Relaxed structures: MnSO4

In MnSO4, the spins of the Mn atoms were started parallel, alternating in sign from one plane of Mn to the next, or absent. The atoms, the lattice and the sizes of the moments relaxed in each state.

MnSO4 (Cmcm), spins ferromagnetic, relaxed in r2SCAN (VASP):
{"group": "Cmcm", "cell": {"a": 5.28, "b": 8.05, "c": 6.78}, "sites": [["Mn", "4a", 0, 0, 0], ["O", "8f", 0, 0.2536, 0.5705], ["O", "8g", 0.23, 0.4618, 0.75], ["S", "4c", 0, 0.3531, 0.75]]}

MnSO4 (Cmcm), spins ferromagnetic, relaxed in PBEsol (VASP):
{"group": "Cmcm", "cell": {"a": 5.272, "b": 8.055, "c": 6.764}, "sites": [["Mn", "4a", 0, 0, 0], ["O", "8f", 0, 0.2507, 0.5687], ["O", "8g", 0.2319, 0.4604, 0.75], ["S", "4c", 0, 0.3509, 0.75]]}

MnSO4 (Cmcm), spins alternating (001) planes, relaxed in r2SCAN (VASP):
{"group": "Cmcm", "cell": {"a": 5.283, "b": 8.057, "c": 6.759}, "sites": [["Mn", "4a", 0, 0, 0], ["O", "8f", 0, 0.2534, 0.57], ["O", "8g", 0.2299, 0.4615, 0.75], ["S", "4c", 0, 0.3529, 0.75]]}

MnSO4 (Cmcm), spins alternating (001) planes, relaxed in PBEsol (VASP):
{"group": "Cmcm", "cell": {"a": 5.278, "b": 8.065, "c": 6.724}, "sites": [["Mn", "4a", 0, 0, 0], ["O", "8f", 0, 0.2503, 0.5678], ["O", "8g", 0.2317, 0.4599, 0.75], ["S", "4c", 0, 0.3506, 0.75]]}

MnSO4 (Cmcm), no spin, relaxed in r2SCAN (VASP):
{"group": "Cmcm", "cell": {"a": 5.299, "b": 8.055, "c": 5.597}, "sites": [["Mn", "4a", 0, 0, 0], ["O", "8f", 0, 0.2495, 0.5331], ["O", "8g", 0.2261, 0.4619, 0.75], ["S", "4c", 0, 0.3474, 0.75]]}

MnSO4 (Cmcm), no spin, relaxed in PBEsol (VASP):
{"group": "Cmcm", "cell": {"a": 5.3, "b": 7.992, "c": 5.497}, "sites": [["Mn", "4a", 0, 0, 0], ["O", "8f", 0, 0.2481, 0.527], ["O", "8g", 0.227, 0.4661, 0.75], ["S", "4c", 0, 0.3476, 0.75]]}
